Co2Al (P63/mmc)

This crystal was derived from Pd2Al (P63/mmc) by replacing Pd by Co.

Structure relaxed by r2SCAN in the program VASP. Also run on that structure: PBEsol+SOC (VASP). Relaxed separately: PBEsol (Quantum ESPRESSO) and the machine-learned potential MACE-MPA-0.

Computing times, on virtual CPUs of a shared Intel Xeon server
Method | k-points | One run
r2SCAN (VASP) | 10×10×7 | not given
r2SCAN (GPAW) | 10×10×7 | 3.9 min on 8 CPUs
PBEsol (Quantum ESPRESSO) | 10×10×7 | not given
PBEsol+SOC (VASP) | 10×10×7 | not given
SCAN (VASP) | 10×10×7 | not given
RPA@PBEsol (VASP) | n/a | not given
MACE-MPA-0 | n/a | 1.5 s on 1 CPU
PBEsol+DMFT (w2dynamics) | 16×16×12 | not given
One run is the wall time to compute the 6-atom cell from scratch, at fixed geometry with those k-points, plus any analysis of its bands, orbitals and charges, which differs between methods. The RPA's time for a cell covers about twenty starts of its program, on the primitive cell and several k-meshes, which count as one run. DMFT's k-points and times are for primitive cells, which can have fewer atoms, and one run covers its bands and all the iterations of its loop.

A machine-learned potential finds that this structure, once disturbed, distorts and gains at least 134 meV per atom. r2SCAN tends to overstate a metal's moments. The density of states is a broadened average over interpolated bands, and can be 20% or more from the value at the Fermi level itself. Bulk Co2Al was computed with parallel spins. At its relaxed geometry under PBEsol, one antiparallel start ends about 15 meV per magnetic atom higher, and no other order was tried. That test may not hold for r2SCAN, which finds much larger moments.

The crystal is hexagonal, P63/mmc (No. 194), with a = 4.078 Å, c = 4.875 Å. Its sites are Al 2d (2/3, 1/3, 1/4); Co 2a (0, 0, 0), 2c (1/3, 2/3, 1/4).

Property | r2SCAN | PBEsol | PBEsol+SOC | MACE-MPA-0
Formation energy (eV/atom) | −0.138 | −0.157 | n/a | −0.228
Spin moment per atom (μB) | 0.96 | 0.65 | 0.63 | n/a
Volume per atom (Å³) | 11.70 | 11.22 | n/a | 11.71
Bulk modulus (GPa) | n/a | n/a | n/a | 189
Density of states at E_F (states/eV per atom) | 0.99 | 1.62 | 1.72 | n/a

It has no band gap in r2SCAN, and the states at the Fermi level are mainly Co d. The force field EAM disagrees on the volume per atom, giving 12.60 Å³. The hybrid HSE06 in the program VASP has no result, as it failed a test of convergence. Dynamical mean-field theory (PBEsol+DMFT in w2dynamics; U = 7.3 eV and J = 0.88 eV on Co d) describes the paramagnet at 600 K. Such results depend on U and J. The paramagnet is a Fermi liquid. It has a mass enhancement of 2.0 and unscreened d moments of up to 0.7 μB.

At 0 K, MACE-MPA-0 finds it unstable, with imaginary vibration at the zone centre (down to 154i cm⁻¹). The RPA's numerical error is about 5 meV per atom in a crystal with a clear gap and 15 in one without (40 in a magnetic metal), or at times three times that, so it doesn't resolve smaller differences. Its formation energies count from magnetic elements whose own energies can be 0.1 to 0.2 eV per atom off. In RPA@PBEsol (VASP), at the r2SCAN geometry and so with some strain energy, this crystal's formation energy from the elements is −0.122 eV/atom.